Relaxed structures: C8H10N2O3

Hydrostatic pressure was applied to C8H10N2O3. The atoms and the lattice relaxed at each pressure.

C8H10N2O3 (Cc), relaxed in r2SCAN+D3(BJ) (our DFT code) (doubtful: two programs disagree under rVV10):
{"group": "Cc", "cell": {"a": 13.765, "b": 8.589, "c": 8.032, "beta": 116.68}, "sites": [["C", "4a", 0.0213, 0.4136, 0.1601], ["C", "4a", 0.0298, 0.1002, 0.9026], ["C", "4a", 0.0538, 0.3169, 0.3097], ["C", "4a", 0.272, 0.0873, 0.6883], ["C", "4a", 0.2809, 0.4205, 0.1111], ["C", "4a", 0.3468, 0.3145, 0.2724], ["C", "4a", 0.38, 0.1158, 0.7145], ["C", "4a", 0.4624, 0.2026, 0.8456], ["H", "4a", 0.0606, 0.4613, 0.082], ["H", "4a", 0.0866, 0.0355, 0.6411], ["H", "4a", 0.133, 0.2651, 0.384], ["H", "4a", 0.2119, 0.3561, 0.007], ["H", "4a", 0.2499, 0.1387, 0.7907], ["H", "4a", 0.2501, 0.4799, 0.6573], ["H", "4a", 0.3, 0.2722, 0.3422], ["H", "4a", 0.3302, 0.4637, 0.0463], ["H", "4a", 0.3792, 0.2155, 0.2291], ["H", "4a", 0.458, 0.2675, 0.9568], ["N", "4a", 0.1067, 0.02, 0.0474], ["N", "4a", 0.2061, 0.0008, 0.5536], ["O", "4a", 0.0435, 0.163, 0.7779], ["O", "4a", 0.4158, 0.0446, 0.6], ["O", "4a", 0.4367, 0.3981, 0.4171]]}

C8H10N2O3 (Cc), relaxed in rVV10 (our DFT code) (doubtful: two programs disagree under rVV10):
{"group": "Cc", "cell": {"a": 13.753, "b": 8.608, "c": 8.0, "beta": 116.46}, "sites": [["C", "4a", 0.0243, 0.4146, 0.1615], ["C", "4a", 0.0293, 0.1021, 0.904], ["C", "4a", 0.0565, 0.3172, 0.312], ["C", "4a", 0.2728, 0.0889, 0.6902], ["C", "4a", 0.2786, 0.4192, 0.1065], ["C", "4a", 0.344, 0.3128, 0.2696], ["C", "4a", 0.3813, 0.1172, 0.716], ["C", "4a", 0.4644, 0.2038, 0.8476], ["H", "4a", 0.0642, 0.4636, 0.0836], ["H", "4a", 0.0857, 0.037, 0.643], ["H", "4a", 0.1364, 0.2659, 0.3873], ["H", "4a", 0.2098, 0.3542, 0.0005], ["H", "4a", 0.2465, 0.4809, 0.6518], ["H", "4a", 0.2504, 0.1407, 0.7936], ["H", "4a", 0.2964, 0.2707, 0.3397], ["H", "4a", 0.329, 0.4631, 0.0424], ["H", "4a", 0.377, 0.2132, 0.2268], ["H", "4a", 0.4601, 0.2693, 0.9599], ["N", "4a", 0.1063, 0.0204, 0.0493], ["N", "4a", 0.2067, 0.0009, 0.5551], ["O", "4a", 0.044, 0.167, 0.779], ["O", "4a", 0.4175, 0.044, 0.6], ["O", "4a", 0.4345, 0.3971, 0.4177]]}

C8H10N2O3 (Cc), relaxed in LDA (VASP):
{"group": "Cc", "cell": {"a": 13.461, "b": 8.251, "c": 7.763, "beta": 115.8}, "sites": [["C", "4a", 0.0253, 0.4144, 0.1552], ["C", "4a", 0.0276, 0.1006, 0.9041], ["C", "4a", 0.0592, 0.3153, 0.3108], ["C", "4a", 0.2736, 0.0896, 0.6932], ["C", "4a", 0.2772, 0.42, 0.1056], ["C", "4a", 0.343, 0.3105, 0.2701], ["C", "4a", 0.3827, 0.1175, 0.7167], ["C", "4a", 0.4671, 0.2056, 0.8512], ["H", "4a", 0.0654, 0.4653, 0.0719], ["H", "4a", 0.0842, 0.0437, 0.6499], ["H", "4a", 0.141, 0.2615, 0.3867], ["H", "4a", 0.2066, 0.3521, 0.9975], ["H", "4a", 0.2447, 0.4747, 0.6532], ["H", "4a", 0.2515, 0.1409, 0.8038], ["H", "4a", 0.2939, 0.2631, 0.3418], ["H", "4a", 0.3285, 0.466, 0.0372], ["H", "4a", 0.3774, 0.2068, 0.224], ["H", "4a", 0.4632, 0.2717, 0.9702], ["N", "4a", 0.1053, 0.018, 0.0507], ["N", "4a", 0.2052, 0.002, 0.5546], ["O", "4a", 0.042, 0.166, 0.7733], ["O", "4a", 0.4183, 0.044, 0.5966], ["O", "4a", 0.4325, 0.3963, 0.4185]]}

C8H10N2O3 (Cc), at 2 GPa, relaxed in r2SCAN+D3(BJ) (our DFT code):
{"group": "Cc", "cell": {"a": 13.433, "b": 8.071, "c": 7.665, "beta": 115.14}, "sites": [["C", "4a", 0.0273, 0.4223, 0.1573], ["C", "4a", 0.0291, 0.1104, 0.9075], ["C", "4a", 0.0592, 0.3166, 0.3095], ["C", "4a", 0.272, 0.0949, 0.6851], ["C", "4a", 0.2773, 0.4276, 0.1117], ["C", "4a", 0.3419, 0.3103, 0.2728], ["C", "4a", 0.3815, 0.122, 0.709], ["C", "4a", 0.4646, 0.2128, 0.8431], ["H", "4a", 0.0684, 0.4779, 0.0786], ["H", "4a", 0.0858, 0.043, 0.6464], ["H", "4a", 0.1401, 0.2656, 0.3867], ["H", "4a", 0.207, 0.3628, 0.0033], ["H", "4a", 0.2476, 0.4672, 0.6653], ["H", "4a", 0.2482, 0.1552, 0.7888], ["H", "4a", 0.2939, 0.2637, 0.346], ["H", "4a", 0.3285, 0.4745, 0.0444], ["H", "4a", 0.3738, 0.2065, 0.2224], ["H", "4a", 0.4581, 0.2833, 0.9567], ["N", "4a", 0.1066, 0.023, 0.052], ["N", "4a", 0.207, 0.0032, 0.0531], ["O", "4a", 0.0443, 0.1843, 0.7812], ["O", "4a", 0.4194, 0.0393, 0.5938], ["O", "4a", 0.4338, 0.3952, 0.4225]]}

C8H10N2O3 (Cc), at 2 GPa, relaxed in rVV10 (our DFT code):
{"group": "Cc", "cell": {"a": 13.466, "b": 8.109, "c": 7.678, "beta": 114.87}, "sites": [["C", "4a", 0.0289, 0.1116, 0.9085], ["C", "4a", 0.0289, 0.4209, 0.1585], ["C", "4a", 0.0603, 0.3157, 0.3116], ["C", "4a", 0.2724, 0.0957, 0.6871], ["C", "4a", 0.2765, 0.4266, 0.1075], ["C", "4a", 0.3401, 0.3094, 0.2699], ["C", "4a", 0.3821, 0.123, 0.7107], ["C", "4a", 0.4656, 0.2132, 0.8455], ["H", "4a", 0.0705, 0.4762, 0.0795], ["H", "4a", 0.0848, 0.0435, 0.6476], ["H", "4a", 0.1414, 0.2648, 0.3893], ["H", "4a", 0.2063, 0.3615, 0.9984], ["H", "4a", 0.2461, 0.4672, 0.6596], ["H", "4a", 0.2486, 0.1546, 0.7924], ["H", "4a", 0.2912, 0.2634, 0.3429], ["H", "4a", 0.3287, 0.4727, 0.0406], ["H", "4a", 0.3727, 0.2052, 0.2207], ["H", "4a", 0.4591, 0.283, 0.9603], ["N", "4a", 0.1063, 0.0238, 0.0538], ["N", "4a", 0.2074, 0.0027, 0.0542], ["O", "4a", 0.045, 0.1869, 0.7822], ["O", "4a", 0.4204, 0.0403, 0.5938], ["O", "4a", 0.4321, 0.3946, 0.4223]]}

C8H10N2O3 (Cc), at 4 GPa, relaxed in r2SCAN+D3(BJ) (our DFT code) (doubtful: two programs disagree under rVV10):
{"group": "Cc", "cell": {"a": 13.258, "b": 7.859, "c": 7.416, "beta": 114.32}, "sites": [["C", "4a", 0.0293, 0.1164, 0.9108], ["C", "4a", 0.0303, 0.4267, 0.1572], ["C", "4a", 0.0613, 0.315, 0.3105], ["C", "4a", 0.2718, 0.0994, 0.6837], ["C", "4a", 0.2754, 0.4304, 0.1107], ["C", "4a", 0.3404, 0.3073, 0.2717], ["C", "4a", 0.3819, 0.126, 0.706], ["C", "4a", 0.4649, 0.2201, 0.8417], ["H", "4a", 0.0726, 0.4877, 0.079], ["H", "4a", 0.0854, 0.0476, 0.6497], ["H", "4a", 0.143, 0.2645, 0.3894], ["H", "4a", 0.2043, 0.3655, 0.9995], ["H", "4a", 0.246, 0.4631, 0.6698], ["H", "4a", 0.2466, 0.1647, 0.7879], ["H", "4a", 0.2922, 0.2566, 0.3475], ["H", "4a", 0.3267, 0.4806, 0.0409], ["H", "4a", 0.3725, 0.2028, 0.2162], ["H", "4a", 0.4566, 0.2945, 0.956], ["N", "4a", 0.1068, 0.0246, 0.0555], ["N", "4a", 0.2076, 0.0056, 0.0533], ["O", "4a", 0.0458, 0.1966, 0.7837], ["O", "4a", 0.4213, 0.0367, 0.5911], ["O", "4a", 0.4328, 0.3929, 0.4252]]}

C8H10N2O3 (Cc), at 4 GPa, relaxed in rVV10 (our DFT code) (doubtful: two programs disagree under rVV10):
{"group": "Cc", "cell": {"a": 13.303, "b": 7.894, "c": 7.443, "beta": 114.07}, "sites": [["C", "4a", 0.0295, 0.1172, 0.9115], ["C", "4a", 0.0313, 0.4263, 0.1577], ["C", "4a", 0.0622, 0.3155, 0.3119], ["C", "4a", 0.2722, 0.1004, 0.6859], ["C", "4a", 0.2745, 0.4303, 0.1075], ["C", "4a", 0.3388, 0.3074, 0.2693], ["C", "4a", 0.3823, 0.1271, 0.7076], ["C", "4a", 0.4658, 0.2197, 0.8438], ["H", "4a", 0.074, 0.4865, 0.079], ["H", "4a", 0.0849, 0.0491, 0.6503], ["H", "4a", 0.144, 0.2653, 0.3912], ["H", "4a", 0.2035, 0.365, 0.9961], ["H", "4a", 0.2447, 0.4622, 0.6657], ["H", "4a", 0.2469, 0.1649, 0.7912], ["H", "4a", 0.2901, 0.2573, 0.3453], ["H", "4a", 0.3265, 0.4797, 0.0377], ["H", "4a", 0.3716, 0.2026, 0.2146], ["H", "4a", 0.4577, 0.2931, 0.9595], ["N", "4a", 0.1067, 0.0247, 0.0565], ["N", "4a", 0.2083, 0.0048, 0.0545], ["O", "4a", 0.0467, 0.199, 0.7847], ["O", "4a", 0.4216, 0.037, 0.5909], ["O", "4a", 0.4315, 0.394, 0.4244]]}

C8H10N2O3 (Cc), at 4 GPa, relaxed in LDA (VASP):
{"group": "Cc", "cell": {"a": 13.107, "b": 7.669, "c": 7.223, "beta": 113.75}, "sites": [["C", "4a", 0.0288, 0.1169, 0.9133], ["C", "4a", 0.0318, 0.4289, 0.1536], ["C", "4a", 0.0636, 0.3139, 0.3101], ["C", "4a", 0.2726, 0.1027, 0.6865], ["C", "4a", 0.2734, 0.4306, 0.1079], ["C", "4a", 0.339, 0.3053, 0.2706], ["C", "4a", 0.383, 0.1279, 0.7061], ["C", "4a", 0.4669, 0.2239, 0.8432], ["H", "4a", 0.0751, 0.4939, 0.0723], ["H", "4a", 0.0844, 0.0574, 0.6563], ["H", "4a", 0.1472, 0.2619, 0.3905], ["H", "4a", 0.2008, 0.3631, 0.9933], ["H", "4a", 0.243, 0.4591, 0.67], ["H", "4a", 0.2474, 0.1703, 0.7966], ["H", "4a", 0.2897, 0.2496, 0.3489], ["H", "4a", 0.3256, 0.4839, 0.0343], ["H", "4a", 0.3726, 0.198, 0.2112], ["H", "4a", 0.458, 0.3007, 0.9624], ["N", "4a", 0.1062, 0.0218, 0.058], ["N", "4a", 0.2071, 0.0048, 0.0549], ["O", "4a", 0.046, 0.1997, 0.7815], ["O", "4a", 0.4222, 0.035, 0.5888], ["O", "4a", 0.4308, 0.392, 0.4266]]}

C8H10N2O3 (Cc), at 8 GPa, relaxed in r2SCAN+D3(BJ) (our DFT code):
{"group": "Cc", "cell": {"a": 13.021, "b": 7.699, "c": 6.992, "beta": 112.98}, "sites": [["C", "4a", 0.0314, 0.126, 0.9149], ["C", "4a", 0.0347, 0.4319, 0.1632], ["C", "4a", 0.0628, 0.3105, 0.3157], ["C", "4a", 0.2707, 0.1061, 0.6821], ["C", "4a", 0.2726, 0.4355, 0.1082], ["C", "4a", 0.3395, 0.3042, 0.2652], ["C", "4a", 0.3818, 0.1322, 0.7041], ["C", "4a", 0.4632, 0.2325, 0.8407], ["H", "4a", 0.0797, 0.4984, 0.5888], ["H", "4a", 0.0842, 0.0562, 0.6503], ["H", "4a", 0.1449, 0.2593, 0.3969], ["H", "4a", 0.2005, 0.3726, 0.9917], ["H", "4a", 0.242, 0.1807, 0.7835], ["H", "4a", 0.2441, 0.4614, 0.6815], ["H", "4a", 0.2922, 0.2451, 0.3456], ["H", "4a", 0.3231, 0.4936, 0.0339], ["H", "4a", 0.3723, 0.2036, 0.1973], ["H", "4a", 0.4503, 0.3162, 0.9509], ["N", "4a", 0.1074, 0.0266, 0.0593], ["N", "4a", 0.2098, 0.0097, 0.0559], ["O", "4a", 0.0511, 0.2154, 0.788], ["O", "4a", 0.4246, 0.0322, 0.5927], ["O", "4a", 0.4326, 0.3888, 0.4264]]}

C8H10N2O3 (Cc), at 8 GPa, relaxed in rVV10 (VASP):
{"group": "Cc", "cell": {"a": 13.068, "b": 7.757, "c": 6.959, "beta": 112.53}, "sites": [["C", "4a", 0.0323, 0.1277, 0.9165], ["C", "4a", 0.0361, 0.4329, 0.1663], ["C", "4a", 0.063, 0.3098, 0.3176], ["C", "4a", 0.2705, 0.108, 0.6829], ["C", "4a", 0.272, 0.4355, 0.1058], ["C", "4a", 0.3387, 0.3033, 0.2621], ["C", "4a", 0.3816, 0.1337, 0.7049], ["C", "4a", 0.4628, 0.2347, 0.8408], ["H", "4a", 0.0821, 0.496, 0.5937], ["H", "4a", 0.0833, 0.058, 0.6497], ["H", "4a", 0.1449, 0.2584, 0.3991], ["H", "4a", 0.1998, 0.3733, 0.9883], ["H", "4a", 0.2408, 0.1843, 0.783], ["H", "4a", 0.2434, 0.462, 0.6814], ["H", "4a", 0.2915, 0.2432, 0.3438], ["H", "4a", 0.3226, 0.4943, 0.0308], ["H", "4a", 0.3722, 0.204, 0.1926], ["H", "4a", 0.449, 0.3208, 0.9493], ["N", "4a", 0.1074, 0.0267, 0.0605], ["N", "4a", 0.2105, 0.0101, 0.0579], ["O", "4a", 0.0532, 0.2195, 0.7894], ["O", "4a", 0.4254, 0.0305, 0.5939], ["O", "4a", 0.4321, 0.3885, 0.4265]]}

C8H10N2O3 (Cc), at 8 GPa, relaxed in LDA (VASP):
{"group": "Cc", "cell": {"a": 12.9, "b": 7.53, "c": 6.846, "beta": 112.52}, "sites": [["C", "4a", 0.0311, 0.1265, 0.9183], ["C", "4a", 0.0356, 0.4331, 0.1591], ["C", "4a", 0.0646, 0.3094, 0.3153], ["C", "4a", 0.2711, 0.4349, 0.1056], ["C", "4a", 0.2713, 0.1092, 0.6846], ["C", "4a", 0.3387, 0.3022, 0.2642], ["C", "4a", 0.3825, 0.1344, 0.7036], ["C", "4a", 0.4649, 0.2357, 0.8421], ["H", "4a", 0.0812, 0.4944, 0.5805], ["H", "4a", 0.0838, 0.0657, 0.6568], ["H", "4a", 0.1488, 0.2579, 0.3984], ["H", "4a", 0.1974, 0.3693, 0.9862], ["H", "4a", 0.2416, 0.4582, 0.6815], ["H", "4a", 0.2427, 0.1853, 0.7922], ["H", "4a", 0.2903, 0.2382, 0.3467], ["H", "4a", 0.3222, 0.4961, 0.0275], ["H", "4a", 0.373, 0.1985, 0.1933], ["H", "4a", 0.4513, 0.3213, 0.957], ["N", "4a", 0.1068, 0.0238, 0.062], ["N", "4a", 0.209, 0.009, 0.0574], ["O", "4a", 0.0517, 0.218, 0.7873], ["O", "4a", 0.4249, 0.0318, 0.5894], ["O", "4a", 0.4309, 0.3879, 0.4276]]}
